Relaxed structures: Cs2ReCl6

In Cs2ReCl6, every Re atom was replaced by Mn, Mo or Sn. Each began in the structure of Cs2ReCl6, and the atoms and the lattice relaxed within its symmetry.

Cs2ReCl6 (Fm-3m), spin-polarized, relaxed in PBEsol (VASP):
{"group": "Fm-3m", "cell": {"a": 10.214}, "sites": [["Cl", "24e", 0, 0, 0.2306], ["Cs", "8c", 0.25, 0.25, 0.25], ["Re", "4a", 0, 0, 0]]}

Cs2ReCl6 (Fm-3m), spin-polarized, relaxed in LDA (SIESTA):
{"group": "Fm-3m", "cell": {"a": 9.821}, "sites": [["Cl", "24e", 0, 0, 0.2383], ["Cs", "8c", 0.25, 0.25, 0.25], ["Re", "4a", 0, 0, 0]]}

Cs2MnCl6 (Fm-3m), spin-polarized, relaxed in PBEsol (VASP):
{"group": "Fm-3m", "cell": {"a": 10.111}, "sites": [["Cl", "24e", 0, 0, 0.2238], ["Cs", "8c", 0.25, 0.25, 0.25], ["Mn", "4a", 0, 0, 0]]}

Cs2MoCl6 (Fm-3m), spin-polarized, relaxed in PBEsol (VASP):
{"group": "Fm-3m", "cell": {"a": 10.184}, "sites": [["Cl", "24e", 0, 0, 0.233], ["Cs", "8c", 0.25, 0.25, 0.25], ["Mo", "4a", 0, 0, 0]]}

Cs2SnCl6 (Fm-3m), relaxed in LDA (SIESTA):
{"group": "Fm-3m", "cell": {"a": 9.976}, "sites": [["Cl", "24e", 0, 0, 0.2469], ["Cs", "8c", 0.25, 0.25, 0.25], ["Sn", "4a", 0, 0, 0]]}
